Relaxed structures: Pb3SnTi2O9

In Pb3SnTi2O9, every Pb atom was replaced by Ca, Sr or Ba. Each began in the structure of Pb3SnTi2O9, and the atoms and the lattice relaxed within its symmetry.

Ca3SnTi2O9 (Cmmm), held on the lattice of Pb3SnTi2O9, relaxed in PBEsol (Quantum ESPRESSO):
{"group": "Cmmm", "cell": {"a": 5.617, "b": 16.842, "c": 3.983}, "sites": [["Ca", "2b", 0, 0.5, 0], ["Ca", "4i", 0, 0.1816, 0], ["O", "2a", 0, 0, 0], ["O", "4f", 0.25, 0.25, 0.5], ["O", "4i", 0, 0.3251, 0], ["O", "8q", 0.2383, 0.4146, 0.5], ["Sn", "2d", 0, 0, 0.5], ["Ti", "4j", 0, 0.3336, 0.5]]}
